Computed properties of GdAg2In (Pm-3m)

This crystal was modelled from GdAg2In (Fm-3m) by rearranging the In and Gd atoms into a pattern of space group Pm-3m.

We optimised the atoms and lattice with plane-wave PBEsol in our DFT code, keeping the symmetry. We then ran the hybrid HSE06 (our DFT code) on the result. For comparison we relaxed it with the machine-learned potential PET-OMat-S.

Computing times, on virtual CPUs of a shared AMD EPYC server
Method | k-points | One run
PBEsol (our DFT code) | 5×5×5 | 74 s on 1 CPU
r2SCAN (VASP) | 5×5×5 | not given
mBEEF (VASP) | 5×5×5 | not given
HSE06 (our DFT code) | 5×5×5 | 82 s on 16 CPUs
HISS (our DFT code) | 5×5×5 | 78 s on 16 CPUs
PET-OMat-S | n/a | under 1 s on 1 CPU
One run is the wall time to compute the 16-atom cell from scratch, at fixed geometry with those k-points, plus any analysis of its bands, orbitals and charges, which differs between methods.

PBEsol: Without U the 4f levels lie too near the Fermi level. HSE06: An open 4f shell can settle in one of several states, which need not be the lowest. HSE06 tends to make a metal's bands too wide and its moments too large, so a GGA is often nearer to measurement. Bulk GdAg2In (Pm-3m order) was computed with parallel spins. At its relaxed geometry under PBEsol, the lower of two antiparallel starts ends within 15 meV per magnetic atom, so the true order is left open.

The crystal is cubic (Pm-3m). Its primitive cell in POSCAR format:
GdAg2In
1.0
-4.9391 0 4.9391
-4.9391 0 -4.9391
0 -6.985 0
Ag In Gd
8 4 4
Direct
0.737 0.737 0.763
0.737 0.263 0.237
0.263 0.737 0.237
0.263 0.263 0.763
0.263 0.263 0.237
0.263 0.737 0.763
0.737 0.263 0.763
0.737 0.737 0.237
0.5 0.5 0.5
0.5 0 0
0 0.5 0
0.5 0.5 0
0 0 0.5
0 0 0
0 0.5 0.5
0.5 0 0.5

Property | PBEsol | HSE06 | PET-OMat-S
Formation energy (eV/atom) | −0.233 | n/a | −0.244
Spin moment per atom (μB) | 1.83 | 1.92 | n/a
Volume per atom (Å³) | 21.30 | n/a | 22.76
Bulk modulus (GPa) | 76 | n/a | 65

It has no band gap in PBEsol. It has none in HSE06 or HISS either.

A sample of this composition has been made, with a cell that fits Fm-3m (Pierre et al., 1984).

At 0 K, PBEsol finds a vibration that is very soft or unstable. In PBEsol another ordering, of space group Fm-3m, lies 159 meV/atom lower.